Relaxed structures: Sn6MgZnO8

Biaxial strain was applied to a sheet of Sn6MgZnO8 in its plane. Positive strain is tensile. Only the atoms relaxed in the strained cells.

A sheet of Sn6MgZnO8, relaxed in PBEsol (Quantum ESPRESSO) (doubtful):
16
Lattice="0 -7.6507 0 7.639 3.8253 0 0 0 15.4023" pbc="T T F"
Sn 1.789 -3.839 6.514
Sn 5.85 -3.839 6.514
Sn 1.789 0.014 6.514
Sn 5.85 0.014 6.514
O 3.819 -3.831 7.457
O 3.819 0.005 7.457
O 1.854 -5.738 7.718
O 1.849 -1.913 7.655
O 5.79 -1.913 7.655
O 5.785 1.913 7.718
O 0 -3.825 7.81
O 0 0 7.81
Zn 3.819 -1.913 7.94
Mg 3.819 1.913 8.007
Sn 0.003 -1.913 8.916
Sn 7.636 -1.913 8.916

A sheet of Sn6MgZnO8, relaxed in r2SCAN (VASP):
16
Lattice="0 -7.8181 0 7.4118 3.909 0 0 0 15.4023" pbc="T T F"
Sn 1.761 -3.919 6.512
Sn 5.651 -3.919 6.512
Sn 1.761 0.01 6.512
Sn 5.651 0.01 6.512
O 1.778 -5.864 7.627
O 3.706 -3.918 7.601
O 1.773 -1.955 7.589
O 5.639 -1.955 7.589
O 3.706 0.009 7.601
O 5.634 1.955 7.627
O 0 -3.909 7.816
O 0 0 7.816
Zn 3.706 -1.955 8.008
Mg 3.706 1.955 8.04
Sn 0.001 -1.955 8.876
Sn 7.41 -1.955 8.876

A sheet of Sn6MgZnO8, +1% biaxial strain in its plane, relaxed in PBEsol (Quantum ESPRESSO) (doubtful):
16
Lattice="0 -7.7431 0 7.6987 3.8716 0 0 0 15.4023" pbc="T T F"
Sn 1.814 -3.88 6.528
Sn 5.885 -3.88 6.528
Sn 1.814 0.008 6.528
Sn 5.885 0.008 6.528
O 3.849 -3.873 7.49
O 3.849 0.001 7.49
O 1.873 -5.807 7.703
O 1.867 -1.936 7.652
O 5.832 -1.936 7.652
O 5.826 1.936 7.703
O 0 -3.872 7.799
O 0 0 7.799
Zn 3.849 -1.936 7.935
Mg 3.849 1.936 7.992
Sn 0.002 -5.807 8.894
Sn 7.696 1.936 8.894

A sheet of Sn6MgZnO8, +1% biaxial strain in its plane, relaxed in r2SCAN (VASP):
16
Lattice="0 -7.9018 0 7.4793 3.9509 0 0 0 15.4023" pbc="T T F"
Sn 1.779 -3.961 6.527
Sn 5.701 -3.961 6.527
Sn 1.779 0.01 6.527
Sn 5.701 0.01 6.527
O 1.797 -5.926 7.631
O 3.74 -3.962 7.601
O 1.795 -1.975 7.591
O 5.684 -1.975 7.591
O 3.74 0.011 7.601
O 5.682 1.975 7.631
O 0 -3.951 7.815
O 0 0 7.815
Zn 3.74 -1.975 7.979
Mg 3.74 1.975 8.02
Sn 0.002 -1.975 8.865
Sn 7.478 -1.975 8.865

A sheet of Sn6MgZnO8, +2% biaxial strain in its plane, relaxed in PBEsol (Quantum ESPRESSO) (doubtful):
16
Lattice="0 -7.8198 0 7.7749 3.9099 0 0 0 15.4023" pbc="T T F"
Sn 1.841 -3.915 6.542
Sn 5.933 -3.915 6.542
Sn 1.841 0.005 6.542
Sn 5.933 0.005 6.542
O 3.887 -3.908 7.51
O 3.887 -0.002 7.51
O 1.898 -5.865 7.698
O 1.892 -1.955 7.652
O 5.883 -1.955 7.652
O 5.877 1.955 7.698
O 0 -3.91 7.787
O 0 0 7.787
Zn 3.887 -1.955 7.925
Mg 3.887 1.955 7.979
Sn 0.006 -5.865 8.873
Sn 7.769 1.955 8.873

A sheet of Sn6MgZnO8, +2% biaxial strain in its plane, relaxed in r2SCAN (VASP):
16
Lattice="0 -7.9801 0 7.5533 3.99 0 0 0 15.4023" pbc="T T F"
Sn 1.8 -3.998 6.541
Sn 5.753 -3.998 6.541
Sn 1.8 0.008 6.541
Sn 5.753 0.008 6.541
O 1.82 -5.985 7.632
O 3.777 -4.002 7.603
O 1.821 -1.995 7.598
O 5.732 -1.995 7.598
O 3.777 0.012 7.603
O 5.733 1.995 7.632
O 0 -3.99 7.809
O 0 0 7.809
Zn 3.777 -1.995 7.962
Mg 3.777 1.995 7.999
Sn 0.001 -5.985 8.851
Sn 7.552 1.995 8.851

A sheet of Sn6MgZnO8, +4% biaxial strain in its plane, relaxed in PBEsol (Quantum ESPRESSO) (doubtful):
16
Lattice="0 -7.9731 0 7.9274 3.9866 0 0 0 15.4023" pbc="T T F"
Sn 1.899 -3.986 6.573
Sn 6.029 -3.986 6.573
Sn 1.899 -0.001 6.573
Sn 6.029 -0.001 6.573
O 3.964 -3.98 7.543
O 3.964 -0.007 7.543
O 1.952 -5.98 7.692
O 1.945 -1.993 7.652
O 5.982 -1.993 7.652
O 5.976 1.993 7.692
O 0 -3.987 7.762
O 0 0 7.762
Zn 3.964 -1.993 7.908
Mg 3.964 1.993 7.956
Sn 0.014 -5.98 8.829
Sn 7.914 1.993 8.829

A sheet of Sn6MgZnO8, +4% biaxial strain in its plane, relaxed in r2SCAN (VASP):
16
Lattice="0 -8.1365 0 7.7014 4.0683 0 0 0 15.4023" pbc="T T F"
Sn 1.845 -4.072 6.571
Sn 5.856 -4.072 6.571
Sn 1.845 0.004 6.571
Sn 5.856 0.004 6.571
O 1.867 -6.102 7.634
O 3.851 -4.082 7.606
O 1.876 -2.034 7.608
O 5.825 -2.034 7.608
O 3.851 0.014 7.606
O 5.834 2.034 7.634
O 0 -4.068 7.798
O 0 0 7.798
Zn 3.851 -2.034 7.933
Mg 3.851 2.034 7.962
Sn 0.006 -6.102 8.822
Sn 7.696 2.034 8.822
